Crystal record: Zr2Sc2InGa (P-6m2)

This crystal was built from Sc4InGa (P-6m2; itself made from Ni2In by substitution) by replacing 50% of the Sc by Zr in an ordered pattern.

PBE: plane-wave DFT (GPAW), gave the structure
MACE-MPA-0: machine-learned potential, relaxed for itself
LDA: plane-wave DFT (VASP), relaxed for itself

Computing times, on virtual CPUs of a shared server
Method | k-points | One run
PBE (GPAW) | 8×8×6 | 3.9 min on 2 CPUs
LDA (VASP) | 8×8×6 | not given
r2SCAN (VASP) | 8×8×6 | not given
MACE-MPA-0 | n/a | under 1 s on 1 CPU
One run is the wall time to compute the 6-atom cell from scratch, at fixed geometry with those k-points, plus any analysis of its bands, orbitals and charges, which differs between methods.

The density of states is a broadened average over interpolated bands, and can be 20% or more from the value at the Fermi level itself. The orbitals' densities at the program's own Fermi level add up to more than the PBE density of states. Two such values in three are over 10% too low, and some by half.

Formation energy (eV/atom): PBE gives −0.290, MACE-MPA-0 gives −0.323, LDA gives −0.349
Volume per atom (Å³): PBE gives 21.59, MACE-MPA-0 gives 21.53, LDA gives 20.14
Bulk modulus (GPa): MACE-MPA-0 gives 89
Density of states within 0.4 eV of E_F (states/eV per atom): PBE gives 1.35, LDA gives 1.32

It has no band gap in PBE, and the states at the Fermi level are mainly Sc d and Zr d.

At 0 K, MACE-MPA-0 finds no imaginary vibration in a supercell of 48 atoms. Its PBE energy of mixing from Sc4InGa and Zr4InGa in the P-6m2 structure is +91 meV/atom.

The crystal is hexagonal (P-6m2). Its primitive cell in POSCAR format:
Zr2Sc2InGa
1.0
4.9671 0 0
-2.4836 4.3016 0
0 0 6.0623
Sc Zr Ga In
2 2 1 1
Direct
0 0 0.2555
0 0 0.7445
0.6667 0.3333 0.5
0.3333 0.6667 0
0.3333 0.6667 0.5
0.6667 0.3333 0